Relaxed structures from a DFT study of Ti on Sn's site in SnO (P4/nmm)

They can include metastable forms and reference structures, such as a clean host or a free molecule. Learned potentials proposed many of the starting structures, and made any amorphous part.

A periodic cell (O24Sn23Ti), relaxed in DD-RSH-CAM:
48
Lattice="7.5891 -3.7946 4.7668 3.7946 7.5891 -4.7668 -3.7946 7.5891 4.7668" pbc="T T T"
Sn 2.87 2.883 -1.119
Sn 6.606 6.642 -1.135
Sn 2.853 6.668 -1.132
Sn 2.858 10.409 -1.139
O 2.824 0.947 0.023
O 0.955 2.83 0.034
O 4.729 2.834 0.026
O 8.555 2.86 0.024
O 2.837 4.739 0.012
O 6.632 4.732 0.044
O 4.731 6.637 0.014
O 0.948 6.651 0.026
O 2.846 8.545 0.012
O 6.634 8.523 -0.01
O 0.943 10.434 0.022
O 2.845 12.341 0.014
O 0.948 14.252 0.034
Ti 0.957 0.954 0.549
Sn 0.957 4.752 1.138
Sn 0.945 8.542 1.135
Sn 4.746 8.54 1.124
Sn 0.964 12.331 1.141
Sn 4.731 0.954 1.155
Sn 4.739 4.751 1.15
Sn 8.542 4.755 1.152
Sn 6.61 -0.922 3.643
Sn 2.816 2.811 3.597
Sn -0.919 6.609 3.645
Sn 6.611 10.402 3.648
Sn 6.641 2.853 3.658
Sn 6.641 6.636 3.67
Sn 2.859 6.655 3.662
Sn 2.845 10.439 3.685
O 2.844 4.752 4.741
O 6.675 -2.843 4.788
O 4.752 -0.955 4.769
O 6.657 0.947 4.777
O 0.951 2.848 4.763
O 4.74 2.834 4.756
O 6.634 4.741 4.781
O 0.951 6.661 4.777
O 4.751 6.653 4.79
O 6.65 8.543 4.784
O 2.855 8.554 4.813
Sn 4.733 0.952 5.884
Sn 0.967 4.738 5.885
Sn 4.719 4.725 5.89
Sn 4.75 8.542 5.919
